Relaxed structures: NiFe

In NiFe, one Fe atom in 16 was replaced by Ta or W. All runs used one cell of 32 atoms, in which the atoms and the lattice relaxed.

Ta substituting for Fe in NiFe (P4/mmm), 1 in 16, spin-polarized, relaxed in r2SCAN:
{"group": "I4/mmm", "cell": {"a": 10.082, "c": 7.133}, "sites": [["Fe", "2b", 0, 0, 0.5], ["Fe", "4c", 0, 0.5, 0], ["Fe", "8h", 0.2474, 0.2474, 0], ["Fe", "8i", 0, 0.2559, 0], ["Fe", "8j", 0, 0.2519, 0.5], ["Ni", "16k", 0.1248, 0.3752, 0.25], ["Ni", "16m", 0.1268, 0.1268, 0.2548], ["Ta", "2a", 0, 0, 0]]}

Ta substituting for Fe in NiFe (P4/mmm), 1 in 16, spin-polarized, relaxed in PBEsol:
{"group": "I4/mmm", "cell": {"a": 9.912, "c": 7.121}, "sites": [["Fe", "2b", 0, 0, 0.5], ["Fe", "4c", 0, 0.5, 0], ["Fe", "8h", 0.2474, 0.2474, 0], ["Fe", "8i", 0, 0.2552, 0], ["Fe", "8j", 0, 0.2513, 0.5], ["Ni", "16k", 0.1247, 0.3753, 0.25], ["Ni", "16m", 0.1271, 0.1271, 0.2555], ["Ta", "2a", 0, 0, 0]]}

Ta substituting for Fe in NiFe (P4/mmm), 1 in 16, spin-polarized, relaxed in r2SCAN+rVV10:
{"group": "I4/mmm", "cell": {"a": 10.044, "c": 7.111}, "sites": [["Fe", "2b", 0, 0, 0.5], ["Fe", "4c", 0, 0.5, 0], ["Fe", "8h", 0.2474, 0.2474, 0], ["Fe", "8i", 0, 0.2558, 0], ["Fe", "8j", 0, 0.2519, 0.5], ["Ni", "16k", 0.1248, 0.3752, 0.25], ["Ni", "16m", 0.1269, 0.1269, 0.2549], ["Ta", "2a", 0, 0, 0]]}

W substituting for Fe in NiFe (P4/mmm), 1 in 16, spin-polarized, relaxed in r2SCAN:
{"group": "I4/mmm", "cell": {"a": 10.048, "c": 7.141}, "sites": [["Fe", "2b", 0, 0, 0.5], ["Fe", "4c", 0, 0.5, 0], ["Fe", "8h", 0.2486, 0.2486, 0], ["Fe", "8i", 0, 0.2533, 0], ["Fe", "8j", 0, 0.2511, 0.5], ["Ni", "16k", 0.125, 0.375, 0.25], ["Ni", "16m", 0.1258, 0.1258, 0.2524], ["W", "2a", 0, 0, 0]]}

W substituting for Fe in NiFe (P4/mmm), 1 in 16, spin-polarized, relaxed in PBEsol:
{"group": "I4/mmm", "cell": {"a": 9.881, "c": 7.125}, "sites": [["Fe", "2b", 0, 0, 0.5], ["Fe", "4c", 0, 0.5, 0], ["Fe", "8h", 0.2485, 0.2485, 0], ["Fe", "8i", 0, 0.2526, 0], ["Fe", "8j", 0, 0.251, 0.5], ["Ni", "16k", 0.1249, 0.3751, 0.25], ["Ni", "16m", 0.1261, 0.1261, 0.2532], ["W", "2a", 0, 0, 0]]}

W substituting for Fe in NiFe (P4/mmm), 1 in 16, spin-polarized, relaxed in r2SCAN+rVV10:
{"group": "I4/mmm", "cell": {"a": 10.011, "c": 7.119}, "sites": [["Fe", "2b", 0, 0, 0.5], ["Fe", "4c", 0, 0.5, 0], ["Fe", "8h", 0.2486, 0.2486, 0], ["Fe", "8i", 0, 0.2533, 0], ["Fe", "8j", 0, 0.2511, 0.5], ["Ni", "16k", 0.125, 0.375, 0.25], ["Ni", "16m", 0.1258, 0.1258, 0.2526], ["W", "2a", 0, 0, 0]]}
